Monoclinic HfV3Co4Si4 from first principles

This crystal was modelled from HfCoSi (Pnma) by replacing 75% of the Hf by V in an ordered pattern.

VASP relaxed the cell in r2SCAN, with PBE PAW potentials (Si, V_sv, Co, Hf_pv), a 500 eV cutoff, Gaussian smearing of 0.1 eV. A copy was also relaxed with PBEsol (VASP) and the machine-learned potential SevenNet-0.

Computing times, on virtual CPUs of a shared Intel Xeon server
Method | k-points | One run
r2SCAN (VASP) | 5×8×4 | 3.7 min on 8 CPUs
PBEsol (VASP) | 5×8×4 | 2.1 min on 4 CPUs
TASK (VASP) | 5×8×4 | 25 min on 4 CPUs
SevenNet-0 | n/a | under 1 s on 1 CPU
One run is the wall time to compute the 12-atom cell from scratch, at fixed geometry with those k-points, plus any analysis of its bands, orbitals and charges, which differs between methods.

The properties listed below are for a state with no moment on Co. The density of states is a broadened average over interpolated bands, and can be 20% or more from the value at the Fermi level itself.

The crystal is monoclinic (Pm). Its primitive cell in POSCAR format:
HfV3Co4Si4
1.0
6.0424 0 -0.0372
0 3.593 0
-0.0409 0 6.8405
Si Co V Hf
4 4 3 1
Direct
0.7698 0.25 0.377
0.245 0.75 0.6092
0.713 0.75 0.8833
0.2753 0.25 0.1326
0.6386 0.25 0.0628
0.3521 0.75 0.9411
0.8574 0.75 0.5609
0.1421 0.25 0.4355
0.5249 0.25 0.6744
0.4842 0.75 0.3193
0.9765 0.75 0.1866
0.0211 0.25 0.8173

Property | Method and value
Formation energy (eV/atom) | r2SCAN gives −0.606, PBEsol gives −0.715, SevenNet-0 gives −0.676
Volume per atom (Å³) | r2SCAN gives 12.38, PBEsol gives 12.27, SevenNet-0 gives 12.69
Bulk modulus (GPa) | SevenNet-0 gives 199
Density of states within 0.4 eV of E_F (states/eV per atom) | r2SCAN gives 0.68, PBEsol gives 0.78

It has no band gap in r2SCAN, and the states at the Fermi level are mainly Co d and V d.

At 0 K, SevenNet-0 finds no imaginary vibration in a supercell of 24 atoms. Its r2SCAN energy of mixing from HfCoSi and VCoSi in the Pnma structure is +18 meV/atom.